Relaxed structures: CaMgAg6

In CaMgAg6, one Ag atom in 24 (site 3 of 4) was replaced by Au or Pb. All runs used one cell of 32 atoms, in which the atoms and the lattice relaxed.

CaMgAg6 (Pmm2), relaxed in PBEsol (VASP):
{"group": "Pmm2", "cell": {"a": 4.806, "b": 5.947, "c": 5.112}, "sites": [["Ag", "1b", 0, 0.5, 0.0035], ["Ag", "1c", 0.5, 0, 0.6287], ["Ag", "2g", 0, 0.2641, 0.5], ["Ag", "2h", 0.5, 0.2637, 0.1697], ["Ca", "1a", 0, 0, 0.9968], ["Mg", "1d", 0.5, 0.5, 0.6767]]}

CaMgAg6 (Pmm2), relaxed in vdW-DF2 (VASP):
{"group": "Pmm2", "cell": {"a": 5.051, "b": 6.319, "c": 5.366}, "sites": [["Ag", "1b", 0, 0.5, 0.9955], ["Ag", "1c", 0.5, 0, 0.6323], ["Ag", "2g", 0, 0.2651, 0.5031], ["Ag", "2h", 0.5, 0.2642, 0.1666], ["Ca", "1a", 0, 0, 0.9996], ["Mg", "1d", 0.5, 0.5, 0.6783]]}

CaMgAg6 (Pmm2), relaxed in r2SCAN (VASP):
{"group": "Pmm2", "cell": {"a": 4.847, "b": 6.039, "c": 5.17}, "sites": [["Ag", "1b", 0, 0.5, 0.002], ["Ag", "1c", 0.5, 0, 0.6254], ["Ag", "2g", 0, 0.2655, 0.5002], ["Ag", "2h", 0.5, 0.2656, 0.171], ["Ca", "1a", 0, 0, 0.9961], ["Mg", "1d", 0.5, 0.5, 0.6791]]}

Au substituting for Ag (site 3 of 4) in CaMgAg6 (Pmm2), 1 in 24, relaxed in PBEsol (VASP):
32
Lattice="-4.8051 -5.9463 -5.1071 4.8051 5.9492 -5.1105 4.8051 -5.9492 5.1105" pbc="T T T"
Ag 0 -1.603 -7.658
Ag -2.398 -4.397 -5.995
Ag 2.398 -4.397 -5.995
Ag 2.404 -1.591 -5.953
Ag 2.408 1.592 -5.966
Ca 0 -5.941 -5.066
Ag 0 -2.973 -5.114
Ca 4.805 -5.927 -5.049
Mg 2.43 -2.998 -3.444
Ag -2.397 -5.961 -3.177
Ag 2.397 -5.961 -3.177
Ag 2.398 -0.007 -3.246
Ag 0 -7.538 -2.551
Au 4.805 -4.358 -2.569
Ag 0 -1.542 -2.562
Ag 4.805 -1.537 -2.552
Ag 4.805 1.545 -2.557
Ag 0 -4.348 -2.549
Ag 2.397 -4.357 -0.855
Ag 2.396 -1.539 -0.866
Ag 7.214 -1.54 -0.866
Ag 2.401 -7.54 -0.842
Ag 0 -8.921 -0.036
Ca 0 -5.942 -0.006
Ca 4.805 -5.931 -0.035
Ag 0 -2.96 -0.018
Ag 4.805 -2.96 -0.018
Mg 2.375 -8.947 1.666
Mg 2.404 -2.972 1.653
Mg 7.206 -2.972 1.653
Ag 2.407 -5.957 1.864
Ag 4.805 -4.404 2.545

Au substituting for Ag (site 3 of 4) in CaMgAg6 (Pmm2), 1 in 24, relaxed in vdW-DF2 (VASP) (doubtful: the cells may differ in a second way, such as a distortion that only some of them made, so their differences needn't come from the stated change):
32
Lattice="-5.0211 -6.4171 -5.3392 5.0211 6.4261 -5.3495 5.0211 -6.4261 5.3495" pbc="T T T"
Ag 0 -1.915 -8.001
Ag -2.508 -4.812 -6.299
Ag 2.508 -4.812 -6.299
Ag 2.499 -1.828 -6.156
Ag 2.534 1.845 -6.193
Ag 0 -3.224 -5.291
Ag 5.021 3.275 -5.33
Ca 0 -6.394 -5.208
Ca 5.021 -6.378 -5.143
Mg -2.563 -3.297 -3.603
Mg 2.563 -3.297 -3.603
Ag 2.501 -0.015 -3.53
Ag -2.469 -6.469 -3.163
Ag 2.469 -6.469 -3.163
Ag 0 -8.283 -2.68
Ag 0 -4.534 -2.669
Au 5.021 -4.549 -2.714
Ag 0 -1.551 -2.715
Ag 5.021 -1.542 -2.706
Ag 5.021 1.559 -2.73
Ag 2.499 -1.58 -0.907
Ag 7.543 -1.58 -0.907
Ag 2.522 -8.254 -0.806
Ag 2.487 -4.582 -0.843
Ca 0 -6.416 -0.161
Ca 5.021 -6.373 -0.217
Ag 0 -9.644 -0.034
Ag 5.021 -3.15 0.016
Mg 2.515 -3.188 1.727
Mg 7.527 -3.188 1.727
Ag 2.52 -6.441 1.819
Ag 5.021 -4.855 2.614

Pb substituting for Ag (site 3 of 4) in CaMgAg6 (Pmm2), 1 in 24, relaxed in PBEsol (VASP):
32
Lattice="-4.832 -5.9813 -5.1493 4.832 5.9797 -5.1474 4.832 -5.9797 5.1474" pbc="T T T"
Ag 0 -1.63 -7.734
Ag 2.418 -1.571 -6.064
Ag -2.419 -4.389 -6.014
Ag 2.419 -4.389 -6.014
Ag 2.456 1.548 -5.986
Ag 0 -3.002 -5.208
Ca 0 -5.979 -5.134
Ca 4.832 -0.013 -5.128
Ca 0 -0.053 -5.041
Mg -2.318 -2.91 -3.541
Mg 2.318 -2.91 -3.541
Mg 2.42 2.991 -3.487
Ag -2.36 -5.996 -3.272
Ag 2.36 -5.996 -3.272
Ag 2.413 0.019 -3.206
Ag 0 -7.563 -2.569
Ag 0 -4.409 -2.573
Ag 4.832 -1.486 -2.57
Ag 4.832 1.556 -2.581
Pb 4.832 -4.393 -2.541
Ag 0 -1.599 -2.545
Ag 2.414 -7.551 -0.917
Ag 2.426 -1.609 -0.895
Ag 7.238 -1.609 -0.895
Ag 2.376 -4.431 -0.839
Ag 0 -8.954 -0.016
Ag 0 -3.007 -0.013
Ca 0 -0.041 -0.033
Ag 4.832 -2.994 0.051
Mg 2.412 -2.989 1.66
Ag 2.419 -5.96 1.941
Ag 4.832 -4.381 2.601

Pb substituting for Ag (site 3 of 4) in CaMgAg6 (Pmm2), 1 in 24, relaxed in vdW-DF2 (VASP) (doubtful: the cells may differ in a second way, such as a distortion that only some of them made, so their differences needn't come from the stated change):
32
Lattice="-5.0475 -6.4677 -5.4207 5.0475 6.4413 -5.39 5.0475 -6.4413 5.39" pbc="T T T"
Ag 0 -1.726 -8.187
Ag 2.508 -1.595 -6.447
Ag -2.539 -4.593 -6.209
Ag 2.539 -4.593 -6.209
Ag 2.557 1.535 -6.242
Ag 0 -3.222 -5.405
Ag 5.047 -3.159 -5.408
Ag 5.047 3.129 -5.363
Ca 5.047 -0.044 -5.268
Ca 0 -0.067 -5.119
Mg 2.476 -2.928 -3.798
Ag -2.481 -6.54 -3.66
Ag 2.481 -6.54 -3.66
Mg 2.525 3.172 -3.663
Ag 2.525 0.068 -3.126
Ag 0 -8.043 -2.77
Ag 0 -4.937 -2.757
Pb 5.047 -4.886 -2.717
Ag 0 -1.992 -2.675
Ag 5.047 -1.76 -2.711
Ag 5.047 1.811 -2.693
Ag 2.54 -8.036 -1.057
Ag 2.491 -4.906 -0.852
Ag 2.537 -1.925 -0.924
Ag 7.558 -1.925 -0.924
Ca 0 -0.078 -0.24
Ca 5.047 -0.01 -0.159
Ag 5.047 -3.252 0.085
Mg 2.571 -9.369 1.592
Mg 2.523 -3.269 1.727
Ag 2.522 -6.373 2.264
Ag 5.047 -4.53 2.739

Pb substituting for Ag (site 3 of 4) in CaMgAg6 (Pmm2), 1 in 24, relaxed in r2SCAN (VASP):
32
Lattice="-4.8754 -6.0689 -5.2107 4.8754 6.068 -5.2097 4.8754 -6.068 5.2097" pbc="T T T"
Ag 0 -1.672 -7.827
Ag -2.44 -4.446 -6.098
Ag 2.44 -4.446 -6.098
Ag 2.441 -1.612 -6.14
Ag 2.481 1.587 -6.056
Ag 0 -3.049 -5.262
Ca 0 -6.07 -5.185
Ca 4.875 -0.014 -5.195
Ca 0 -0.054 -5.107
Mg -2.345 -2.954 -3.595
Mg 2.345 -2.954 -3.595
Ag -2.376 -6.087 -3.283
Ag 2.376 -6.087 -3.283
Ag 2.434 0.021 -3.236
Ag 0 -7.691 -2.601
Ag 0 -4.458 -2.606
Pb 4.875 -4.436 -2.566
Ag 0 -1.626 -2.578
Ag 4.875 -1.5 -2.604
Ag 4.875 1.577 -2.614
Ag 2.435 -7.68 -0.93
Ag 2.446 -1.639 -0.917
Ag 7.305 -1.639 -0.917
Ag 2.394 -4.481 -0.846
Ag 0 -9.086 -0.015
Ag 0 -3.05 -0.006
Ca 0 -0.04 -0.019
Ag 4.875 -3.039 0.062
Mg 2.434 -3.026 1.665
Mg 7.317 -3.026 1.665
Ag 2.442 -6.047 1.973
Ag 4.875 -4.444 2.63
